Relaxed structures: Sc2Bi2Sb2Te9

Sheets with different numbers of layers were taken from layered Sc2Bi2Sb2Te9, stacked as in the bulk. Each sheet stands free in vacuum, and its atoms and in-plane lattice relaxed.

Sc2Bi2Sb2Te9 (Cm), relaxed in rVV10:
{"group": "Cm", "cell": {"a": 20.989, "b": 4.315, "c": 14.522, "beta": 129.17}, "sites": [["Bi", "2a", 0.0378, 0.5, 0.8695], ["Bi", "2a", 0.1367, 0, 0.4714], ["Sb", "2a", 0.3645, 0.5, 0.5272], ["Sb", "2a", 0.4605, 0, 0.1303], ["Sc", "2a", 0.1861, 0, 0.1959], ["Sc", "2a", 0.3133, 0.5, 0.8028], ["Te", "2a", 0.0498, 0, 0.7295], ["Te", "2a", 0.1309, 0.5, 0.6132], ["Te", "2a", 0.1669, 0.5, 0.3215], ["Te", "2a", 0.216, 0.5, 0.0886], ["Te", "2a", 0.2879, 0, 0.9169], ["Te", "2a", 0.334, 0, 0.6782], ["Te", "2a", 0.3699, 0, 0.3919], ["Te", "2a", 0.4459, 0.5, 0.261], ["Te", "2a", 0.4997, 0.5, 0.0024]]}

A sheet of Sc2Bi2Sb2Te9 (Cm), 1 layer, relaxed in r2SCAN+D3(BJ):
15
Lattice="11.3035 0.003 0 -0.7909 4.1508 0 0 0 20.7023" pbc="T T F"
Te 7.988 3.673 6.53
Te 4.704 0.896 6.777
Te 0.975 2.337 6.82
Bi 9.725 1.853 8.218
Sb 5.604 3.218 8.268
Sc 2.358 0.449 8.56
Te 3.159 2.753 10.248
Te 0.016 0.003 10.374
Te 7.354 1.401 10.454
Sc 8.139 3.701 12.158
Bi 4.913 0.936 12.435
Sb 0.784 2.3 12.487
Te 9.623 1.834 13.849
Te 5.879 3.271 14.015
Te 2.369 0.451 14.148

A sheet of Sc2Bi2Sb2Te9 (Cm), 1 layer, relaxed in rVV10:
15
Lattice="11.4673 0.0013 0 -0.8029 4.2142 0 0 0 20.7023" pbc="T T F"
Te 8.1 3.727 6.448
Te 4.737 0.902 6.722
Te 1.022 2.378 6.78
Bi 9.866 1.88 8.161
Sb 5.677 3.265 8.227
Sc 2.388 0.455 8.546
Te 3.197 2.793 10.251
Te 0.013 0.002 10.369
Te 7.473 1.424 10.454
Sc 8.258 3.757 12.175
Bi 4.989 0.951 12.476
Sb 0.793 2.335 12.541
Te 9.729 1.854 13.893
Te 5.995 3.326 14.069
Te 2.416 0.46 14.228

A sheet of Sc2Bi2Sb2Te9 (Cm), 2 layers, relaxed in r2SCAN+D3(BJ):
30
Lattice="11.3119 0.0019 0 -0.7918 4.1558 0 0 0 31.1249" pbc="T T F"
Te 7.99 3.676 6.504
Te 4.709 0.897 6.747
Te 0.971 2.338 6.782
Bi 9.728 1.854 8.187
Sb 5.606 3.221 8.238
Sc 2.353 0.448 8.517
Te 3.147 2.753 10.205
Te 0.016 0.003 10.344
Te 7.372 1.405 10.418
Sc 8.147 3.706 12.132
Bi 4.908 0.935 12.363
Sb 0.775 2.301 12.448
Te 9.629 1.835 13.828
Te 5.864 3.271 13.947
Te 2.385 0.454 14.097
Te 7.221 1.376 17.015
Te 3.136 2.751 17.237
Te 0.179 0.034 17.279
Sb 4.822 0.919 18.736
Bi 8.163 3.709 18.703
Sc 0.784 2.303 19.008
Te 2.372 0.452 20.701
Te 9.758 1.859 20.841
Te 5.78 3.255 20.913
Sc 7.361 1.402 22.616
Sb 0.005 0.001 22.949
Bi 3.338 2.789 22.889
Te 8.055 3.688 24.304
Te 5.096 0.971 24.467
Te 0.797 2.305 24.606

A sheet of Sc2Bi2Sb2Te9 (Cm), 2 layers, relaxed in rVV10:
30
Lattice="11.4997 0.0005 0 -0.8055 4.2276 0 0 0 31.1249" pbc="T T F"
Te 8.115 3.737 6.445
Te 4.755 0.906 6.716
Te 1.016 2.384 6.759
Bi 9.887 1.884 8.147
Sb 5.69 3.275 8.22
Sc 2.384 0.454 8.514
Te 3.186 2.798 10.22
Te 0.01 0.002 10.355
Te 7.515 1.432 10.439
Sc 8.286 3.769 12.173
Bi 4.992 0.951 12.405
Sb 0.782 2.34 12.512
Te 9.759 1.859 13.899
Te 5.978 3.33 14.012
Te 2.442 0.465 14.188
Te 7.348 1.4 16.926
Te 0.205 0.039 17.218
Te 3.162 2.793 17.16
Bi 8.302 3.772 18.647
Sb 4.897 0.933 18.682
Sc 0.793 2.342 18.971
Te 2.4 0.457 20.682
Te 9.921 1.89 20.824
Te 5.888 3.312 20.9
Sc 7.487 1.427 22.619
Bi 3.398 2.838 22.911
Sb 0.005 0.001 22.987
Te 8.157 3.745 24.328
Te 5.209 0.992 24.497
Te 0.825 2.348 24.667
